Relaxed structures: BeZn3SeTe3

In BeZn3SeTe3, a fraction x of the Zn atoms was replaced by Cd. Every composition used one cell of 8 atoms with 3 of these sites, and the atoms and the lattice relaxed.

BeZn3SeTe3 (Cm), relaxed in PBEsol (our DFT code):
{"group": "Cm", "cell": {"a": 15.275, "b": 4.127, "c": 7.142, "beta": 117.5}, "sites": [["Be", "2a", 0.4905, 0, 0.1525], ["Se", "2a", 0.3219, 0, 0.9857], ["Te", "2a", 0.0518, 0, 0.3679], ["Te", "2a", 0.0662, 0.5, 0.9133], ["Te", "2a", 0.3119, 0.5, 0.484], ["Zn", "2a", 0.0019, 0, 0.6697], ["Zn", "2a", 0.2456, 0, 0.5946], ["Zn", "2a", 0.2602, 0.5, 0.0822]]}

BeZn3SeTe3 (Cm), relaxed in SG4 (VASP):
{"group": "Cm", "cell": {"a": 15.248, "b": 4.125, "c": 7.14, "beta": 117.48}, "sites": [["Be", "2a", 0.0096, 0.5, 0.8479], ["Se", "2a", 0.1778, 0.5, 0.0139], ["Te", "2a", 0.1882, 0, 0.5158], ["Te", "2a", 0.4337, 0, 0.0864], ["Te", "2a", 0.4485, 0.5, 0.6334], ["Zn", "2a", 0.2395, 0, 0.9173], ["Zn", "2a", 0.2546, 0.5, 0.4049], ["Zn", "2a", 0.498, 0.5, 0.3304]]}

BeZn3SeTe3 (Cm), relaxed in HISS (our DFT code):
{"group": "Cm", "cell": {"a": 15.37, "b": 4.151, "c": 7.192, "beta": 117.53}, "sites": [["Be", "2a", 0.4904, 0, 0.1527], ["Se", "2a", 0.3221, 0, 0.9859], ["Te", "2a", 0.0521, 0, 0.3688], ["Te", "2a", 0.0657, 0.5, 0.913], ["Te", "2a", 0.3119, 0.5, 0.4833], ["Zn", "2a", 0.0016, 0, 0.6696], ["Zn", "2a", 0.2463, 0, 0.5947], ["Zn", "2a", 0.2599, 0.5, 0.0819]]}

BeZn2CdSeTe3 (Cm), relaxed in PBEsol (our DFT code):
{"group": "Cm", "cell": {"a": 15.541, "b": 4.184, "c": 7.28, "beta": 117.04}, "sites": [["Be", "2a", 0.4876, 0, 0.1482], ["Cd", "2a", 0.2421, 0, 0.5941], ["Se", "2a", 0.3233, 0, 0.0003], ["Te", "2a", 0.0437, 0, 0.3555], ["Te", "2a", 0.0675, 0.5, 0.9141], ["Te", "2a", 0.3199, 0.5, 0.4793], ["Zn", "2a", 0.0061, 0, 0.6734], ["Zn", "2a", 0.2599, 0.5, 0.0851]]}

BeZn2CdSeTe3 (Cm), relaxed in r2SCAN (our DFT code):
{"group": "Cm", "cell": {"a": 15.681, "b": 4.22, "c": 7.347, "beta": 117.04}, "sites": [["Be", "2a", 0.4871, 0, 0.1484], ["Cd", "2a", 0.2427, 0, 0.595], ["Se", "2a", 0.3234, 0, 0.001], ["Te", "2a", 0.0444, 0, 0.3565], ["Te", "2a", 0.0672, 0.5, 0.9124], ["Te", "2a", 0.3199, 0.5, 0.4789], ["Zn", "2a", 0.0056, 0, 0.6722], ["Zn", "2a", 0.2597, 0.5, 0.0855]]}

BeZn2CdSeTe3 (Cm), relaxed in SG4 (VASP):
{"group": "Cm", "cell": {"a": 15.512, "b": 4.18, "c": 7.275, "beta": 116.93}, "sites": [["Be", "2a", 0.4876, 0, 0.1476], ["Cd", "2a", 0.2414, 0, 0.5944], ["Se", "2a", 0.3236, 0, 0.0009], ["Te", "2a", 0.043, 0, 0.3538], ["Te", "2a", 0.0678, 0.5, 0.9147], ["Te", "2a", 0.32, 0.5, 0.4795], ["Zn", "2a", 0.0063, 0, 0.6735], ["Zn", "2a", 0.2603, 0.5, 0.0855]]}

BeZn2CdSeTe3 (Cm), relaxed in HISS (our DFT code):
{"group": "Cm", "cell": {"a": 15.638, "b": 4.207, "c": 7.333, "beta": 117.13}, "sites": [["Be", "2a", 0.0126, 0.5, 0.8507], ["Cd", "2a", 0.2569, 0.5, 0.4059], ["Se", "2a", 0.1765, 0.5, 0.0004], ["Te", "2a", 0.1807, 0, 0.5219], ["Te", "2a", 0.4332, 0, 0.0863], ["Te", "2a", 0.4553, 0.5, 0.6425], ["Zn", "2a", 0.2402, 0, 0.9152], ["Zn", "2a", 0.4946, 0.5, 0.3272]]}

BeZnCd2SeTe3 (Cm), relaxed in PBEsol (our DFT code):
{"group": "Cm", "cell": {"a": 15.796, "b": 4.275, "c": 7.452, "beta": 117.88}, "sites": [["Be", "2a", 0.4922, 0, 0.8334], ["Cd", "2a", 0.265, 0.5, 0.4426], ["Cd", "2a", 0.5, 0.5, 0.3352], ["Se", "2a", 0.3287, 0, 0.6806], ["Te", "2a", 0.0519, 0, 0.7458], ["Te", "2a", 0.0657, 0.5, 0.2043], ["Te", "2a", 0.3035, 0.5, 0.1146], ["Zn", "2a", 0.243, 0, 0.8935]]}

BeZnCd2SeTe3 (Cm), relaxed in r2SCAN (our DFT code):
{"group": "Cm", "cell": {"a": 15.941, "b": 4.316, "c": 7.528, "beta": 117.9}, "sites": [["Be", "2a", 0.4918, 0, 0.8338], ["Cd", "2a", 0.2648, 0.5, 0.4423], ["Cd", "2a", 0.4999, 0.5, 0.3352], ["Se", "2a", 0.3287, 0, 0.6805], ["Te", "2a", 0.0524, 0, 0.7453], ["Te", "2a", 0.0654, 0.5, 0.2043], ["Te", "2a", 0.3035, 0.5, 0.1143], ["Zn", "2a", 0.2435, 0, 0.8945]]}

BeZnCd2SeTe3 (Cm), relaxed in SG4 (VASP):
{"group": "Cm", "cell": {"a": 15.775, "b": 4.273, "c": 7.457, "beta": 117.9}, "sites": [["Be", "2a", 0.4923, 0, 0.8337], ["Cd", "2a", 0, 0, 0.3356], ["Cd", "2a", 0.2656, 0.5, 0.443], ["Se", "2a", 0.329, 0, 0.6817], ["Te", "2a", 0.0515, 0, 0.7463], ["Te", "2a", 0.0659, 0.5, 0.2038], ["Te", "2a", 0.3031, 0.5, 0.1134], ["Zn", "2a", 0.2425, 0, 0.8925]]}

BeZnCd2SeTe3 (Cm), relaxed in HISS (our DFT code):
{"group": "Cm", "cell": {"a": 15.894, "b": 4.299, "c": 7.498, "beta": 117.95}, "sites": [["Be", "2a", 0.4919, 0, 0.8332], ["Cd", "2a", 0.2641, 0.5, 0.4421], ["Cd", "2a", 0.4999, 0.5, 0.3348], ["Se", "2a", 0.3287, 0, 0.6793], ["Te", "2a", 0.0524, 0, 0.7452], ["Te", "2a", 0.0649, 0.5, 0.2038], ["Te", "2a", 0.3039, 0.5, 0.1163], ["Zn", "2a", 0.2442, 0, 0.8953]]}

BeCd3SeTe3 (Cm), relaxed in HSE06 (our DFT code):
{"group": "Cm", "cell": {"a": 16.169, "b": 4.39, "c": 7.641, "beta": 117.21}, "sites": [["Be", "2a", 0.4891, 0, 0.1476], ["Cd", "2a", 0.0046, 0, 0.6732], ["Cd", "2a", 0.2395, 0, 0.5892], ["Cd", "2a", 0.2645, 0.5, 0.0878], ["Se", "2a", 0.3307, 0, 0.9901], ["Te", "2a", 0.0437, 0, 0.3472], ["Te", "2a", 0.0663, 0.5, 0.9286], ["Te", "2a", 0.3116, 0.5, 0.4864]]}

BeCd3SeTe3 (Cm), relaxed in PBEsol (our DFT code):
{"group": "Cm", "cell": {"a": 16.012, "b": 4.348, "c": 7.555, "beta": 117.12}, "sites": [["Be", "2a", 0.4893, 0, 0.1477], ["Cd", "2a", 0.0051, 0, 0.6736], ["Cd", "2a", 0.2383, 0, 0.5889], ["Cd", "2a", 0.2648, 0.5, 0.0883], ["Se", "2a", 0.3301, 0, 0.989], ["Te", "2a", 0.0431, 0, 0.3458], ["Te", "2a", 0.0672, 0.5, 0.9289], ["Te", "2a", 0.3119, 0.5, 0.4877]]}

BeCd3SeTe3 (Cm), relaxed in SG4 (VASP):
{"group": "Cm", "cell": {"a": 15.996, "b": 4.346, "c": 7.558, "beta": 117.09}, "sites": [["Be", "2a", 0.4893, 0, 0.1474], ["Cd", "2a", 0.0055, 0, 0.6744], ["Cd", "2a", 0.2373, 0, 0.588], ["Cd", "2a", 0.2657, 0.5, 0.0892], ["Se", "2a", 0.3305, 0, 0.9883], ["Te", "2a", 0.0421, 0, 0.3441], ["Te", "2a", 0.0677, 0.5, 0.9304], ["Te", "2a", 0.3119, 0.5, 0.4882]]}

BeCd3SeTe3 (Cm), relaxed in HISS (our DFT code):
{"group": "Cm", "cell": {"a": 16.105, "b": 4.373, "c": 7.605, "beta": 117.21}, "sites": [["Be", "2a", 0.4891, 0, 0.1477], ["Cd", "2a", 0.0043, 0, 0.6725], ["Cd", "2a", 0.2401, 0, 0.5904], ["Cd", "2a", 0.264, 0.5, 0.0872], ["Se", "2a", 0.3302, 0, 0.9904], ["Te", "2a", 0.0445, 0, 0.3485], ["Te", "2a", 0.0662, 0.5, 0.9272], ["Te", "2a", 0.3115, 0.5, 0.4862]]}
